Relaxed structures: CrHfCN

In CrHfCN, one C atom in 8 was replaced by F, Si or P. All runs used one cell of 32 atoms, in which the atoms and the lattice relaxed.

CrHfCN (P4/mmm), spin-polarized, relaxed in PBEsol:
{"group": "P4/mmm", "cell": {"a": 3.141, "c": 4.274}, "sites": [["C", "1b", 0, 0, 0.5], ["Cr", "1a", 0, 0, 0], ["Hf", "1d", 0.5, 0.5, 0.5], ["N", "1c", 0.5, 0.5, 0]]}

F substituting for C in CrHfCN (P4/mmm), 1 in 8, spin-polarized, relaxed in PBEsol:
{"group": "I4mm", "cell": {"a": 6.32, "c": 17.117}, "sites": [["C", "2a", 0, 0, 0.3808], ["C", "2a", 0, 0, 0.625], ["C", "2a", 0, 0, 0.8692], ["C", "4b", 0, 0.5, 0.125], ["C", "4b", 0, 0.5, 0.375], ["Cr", "2a", 0, 0, 0.2672], ["Cr", "2a", 0, 0, 0.4971], ["Cr", "2a", 0, 0, 0.7529], ["Cr", "2a", 0, 0, 0.9827], ["Cr", "4b", 0, 0.5, 0.0012], ["Cr", "4b", 0, 0.5, 0.2488], ["F", "2a", 0, 0, 0.1248], ["Hf", "8c", 0.241, 0.241, 0.625], ["Hf", "8c", 0.25, 0.25, 0.375], ["N", "8c", 0.2341, 0.2341, 0.249], ["N", "8c", 0.2342, 0.2342, 0.001]]}

Si substituting for C in CrHfCN (P4/mmm), 1 in 8, spin-polarized, relaxed in PBEsol:
{"group": "I4/mmm", "cell": {"a": 6.384, "c": 17.175}, "sites": [["C", "2b", 0, 0, 0.5], ["C", "4c", 0, 0.5, 0], ["C", "4d", 0, 0.5, 0.25], ["C", "4e", 0, 0, 0.2528], ["Cr", "4e", 0, 0, 0.1355], ["Cr", "4e", 0, 0, 0.3707], ["Cr", "8g", 0, 0.5, 0.1243], ["Hf", "8f", 0.25, 0.25, 0.25], ["Hf", "8h", 0.2361, 0.2361, 0.5], ["N", "16m", 0.2498, 0.2498, 0.3746], ["Si", "2a", 0, 0, 0]]}

P substituting for C in CrHfCN (P4/mmm), 1 in 8, spin-polarized, relaxed in PBEsol:
{"group": "I4/mmm", "cell": {"a": 6.381, "c": 17.179}, "sites": [["C", "2b", 0, 0, 0.5], ["C", "4c", 0, 0.5, 0], ["C", "4d", 0, 0.5, 0.25], ["C", "4e", 0, 0, 0.2527], ["Cr", "4e", 0, 0, 0.1355], ["Cr", "4e", 0, 0, 0.3709], ["Cr", "8g", 0, 0.5, 0.1252], ["Hf", "8f", 0.25, 0.25, 0.25], ["Hf", "8h", 0.2377, 0.2377, 0.5], ["N", "16m", 0.2493, 0.2493, 0.1253], ["P", "2a", 0, 0, 0]]}
